Relaxed structures: CoB

The outermost plane of B on both faces of a (010) film of CoB was replaced by C, Al or P. The film has 12 atoms in its cell. They relaxed, at the in-plane lattice that an earlier step gave it.

A (010) film of CoB, about 11 Å thick, relaxed in PBEsol (VASP):
12
Lattice="3.0194 0 0 0 2.8128 0 0 0 22.1248" pbc="T T F"
Co 2.265 1.406 6.538
B 0.755 0 6.925
B 2.265 0 7.999
Co 0.755 1.406 8.49
Co 2.265 0 10.071
B 0.755 1.406 10.533
B 2.265 1.406 11.592
Co 0.755 0 12.053
Co 2.265 1.406 13.634
B 0.755 0 14.126
B 2.265 0 15.2
Co 0.755 1.406 15.587

A (010) film of CoB, about 11 Å thick, with C for the outermost B, spin-polarized, relaxed in PBEsol (VASP):
12
Lattice="3.0194 0 0 0 2.8128 0 0 0 22.0493" pbc="T T F"
Co 2.265 1.406 6.558
C 0.755 0 6.974
B 2.265 0 7.975
Co 0.755 1.406 8.442
Co 2.265 0 10.027
B 0.755 1.406 10.5
B 2.265 1.406 11.55
Co 0.755 0 12.022
Co 2.265 1.406 13.607
B 0.755 0 14.075
C 2.265 0 15.075
Co 0.755 1.406 15.491

A (010) film of CoB, about 11 Å thick, with Al for the outermost B, spin-polarized, relaxed in PBEsol (VASP):
12
Lattice="3.0194 0 0 0 2.8128 0 0 0 22.0493" pbc="T T F"
Al 0.755 0 5.452
Co 2.265 1.406 6.488
B 2.265 0 7.971
Co 0.755 1.406 8.472
Co 2.265 0 10.034
B 0.755 1.406 10.492
B 2.265 1.406 11.557
Co 0.755 0 12.016
Co 2.265 1.406 13.578
B 0.755 0 14.078
Co 0.755 1.406 15.562
Al 2.265 0 16.597

A (010) film of CoB, about 11 Å thick, with P for the outermost B, relaxed in PBEsol (VASP):
12
Lattice="3.0194 0 0 0 2.8128 0 0 0 22.0493" pbc="T T F"
P 0.755 0 5.52
Co 2.265 1.406 6.458
B 2.265 0 7.988
Co 0.755 1.406 8.467
Co 2.265 0 10.036
B 0.755 1.406 10.489
B 2.265 1.406 11.56
Co 0.755 0 12.014
Co 2.265 1.406 13.582
B 0.755 0 14.061
Co 0.755 1.406 15.592
P 2.265 0 16.529
